Crystal record: InAl4As3Bi2 (Imm2)

This crystal was modelled from InAl4As3Sb2 (Imm2; itself made from AlAs by substitution) by replacing Sb by Bi.

Method
r2SCAN: meta-GGA DFT (VASP), gave the structure
HSE06: hybrid DFT (VASP), at the r2SCAN geometry

Computing times, on virtual CPUs of a shared Intel Xeon server
Method | k-points | One run
r2SCAN (VASP) | 6×6×6 | 4 min on 2 CPUs
LAK (VASP) | 6×6×6 | 14 min on 1 CPU
TASK (VASP) | 6×6×6 | 36 min on 1 CPU
HSE06 (VASP) | 4×4×4 | 9.2 min on 16 CPUs
One run is the wall time to compute the 10-atom cell from scratch, at fixed geometry with those k-points, plus any analysis of its bands, orbitals and charges, which differs between methods. Semilocal runs correct the energies, forces and stresses of HSE06 (VASP) for a coarse k-mesh, and a single run's time leaves them out.

Spin-orbit coupling is left out of the properties listed below, though the crystal holds Bi. The thermal expansion is from quasi-harmonic theory to first order, for the perfect crystal. Against 74 measured crystals, r2SCAN's mean coefficient was typically 10% off, and one time in ten 30% or more. PBEsol's was no worse, at 9% and 21%. The phonons were computed in supercells, with k-meshes of their own. The learned potential's expansion is only a rough guide: typically 10% off PBEsol's, and at times a third or more. The HSE06 k-mesh is coarse, which can put its gap about 0.05 eV off. A review of the runs doubts the band gap from LDA (ABINIT), as the result may owe much to the strain of another method's geometry.

Properties
Band gap (eV): r2SCAN gives 0.56, HSE06 gives 0.76
Formation energy (eV/atom): r2SCAN gives −0.287
Volume per atom (Å³): r2SCAN gives 27.38
Mean linear thermal expansion coefficient at 300 K (10⁻⁶/K): r2SCAN gives 4.50

In r2SCAN the gap is direct; the valence edge is mainly Bi p; the conduction edge is mainly As s and Al s. The machine-learned potential PET-OMAD-S disagrees on the mean linear thermal expansion coefficient at 300 K, giving 1.86 × 10⁻⁶/K. LDA in the program ABINIT disagrees on the band gap, giving 0.00 eV.

Stability
At 0 K, r2SCAN finds no imaginary vibration at the zone centre.

Structure
The crystal is orthorhombic (Imm2). Its primitive cell in JSON:
{"lattice_angstrom": [[0.0, -4.2641, 0.0], [-4.2648, 0.0, 0.0], [2.1324, -2.132, -15.0551]], "species": ["Al", "Al", "Al", "Al", "As", "As", "As", "In", "Bi", "Bi"], "fractional": [[0.9886, 0.0114, 0.0229], [0.3997, 0.6003, 0.2006], [0.2086, 0.7914, 0.5828], [0.5986, 0.4014, 0.8028], [0.944, 0.556, 0.1121], [0.3564, 0.1436, 0.2872], [0.7524, 0.7476, 0.4951], [0.8046, 0.1954, 0.3909], [0.1536, 0.3464, 0.6929], [0.5436, 0.9564, 0.9128]]}